Crystal record: La2NBr2 (P-3m1)

La2NBr2 was built from La2PBr2 (P-3m1) by replacing P by N.

Method
We optimised the atoms and lattice with plane-wave r2SCAN+D3(BJ) in VASP, keeping the symmetry.

Computing times, on virtual CPUs of a shared Intel Xeon server
Method | k-points | One run
r2SCAN+D3(BJ) (VASP) | 10×10×4 | not given
r2SCAN+D3(BJ) (GPAW) | 10×10×4 | 26 min on 8 CPUs
One run is the wall time to compute the 5-atom cell from scratch, at fixed geometry with those k-points, plus any analysis of its bands, orbitals and charges, which differs between methods.

The formation energy's elemental references include the Br2 molecule. The density of states is a broadened average over interpolated bands, and can be 20% or more from the value at the Fermi level itself.

Structure
The crystal is trigonal (P-3m1). Its primitive cell in fractional coordinates:
a, b, c = 3.893, 3.893, 10.016 Å; α, β, γ = 90°, 90°, 120°
N 0 0 0
Br 0.3333 0.6667 0.6578
Br 0.6667 0.3333 0.3422
La 0.3333 0.6667 0.1393
La 0.6667 0.3333 0.8607

Properties
Method | Formation energy (eV/atom) | Volume per atom (Å³) | Density of states at E_F (states/eV per atom)
r2SCAN+D3(BJ) | −2.073 | 26.28 | 0.38

It has no band gap in r2SCAN+D3(BJ), and the states at the Fermi level are mainly La d.